Tetragonal PbAs2Sb2O9 from first principles

This crystal was derived from PbBi2Nb2O9 (I4/mmm) by replacing Bi by As, then replacing Nb by Sb.

Method
The geometry is from PBE (VASP, 520 eV cutoff) under symmetry constraints. Values from the machine-learned potential MACE-MPA-0 follow a separate relaxation.

Computing times, on virtual CPUs of a shared server
Method | k-points | One run
PBE (VASP) | 8×8×8 | 3.7 min on 4 CPUs
MACE-MPA-0 | n/a | under 1 s on 1 CPU
One run is the wall time to compute the 14-atom cell from scratch, at fixed geometry with those k-points, plus any analysis of its bands, orbitals and charges, which differs between methods.

An atom moved by 1.2 Å as the cell relaxed, so its bonds may not be those that it was built with. A machine-learned potential finds that this structure, once disturbed, distorts and gains at least 97 meV per atom. The density of states is a broadened average over interpolated bands, and can be 20% or more from the value at the Fermi level itself. The orbitals' densities at the program's own Fermi level add up to more than the PBE density of states. Two such values in three are over 10% too low, and some by half.

Structure
{"space_group": "I4/mmm (No. 139)", "abc_angstrom": [4.105, 4.105, 25.58], "angles": [90, 90, 90], "sites": [["O", "8g", 0, 0.5, 0.0729], ["O", "4d", 0, 0.5, 0.25], ["O", "2b", 0, 0, 0.5], ["O", "4e", 0, 0, 0.3405], ["Sb", "4e", 0, 0, 0.4192], ["Pb", "2a", 0, 0, 0], ["As", "4e", 0, 0, 0.2727]]}

Properties
Property | Method and value
Formation energy (eV/atom) | PBE gives −1.069, MACE-MPA-0 gives −1.238
Volume per atom (Å³) | PBE gives 15.40, MACE-MPA-0 gives 15.08
Density of states within 0.4 eV of E_F (states/eV per atom) | PBE gives 0.10

It has no band gap in PBE.

Stability
At 0 K, MACE-MPA-0 finds it unstable, with imaginary vibration at the zone centre (down to 267i cm⁻¹).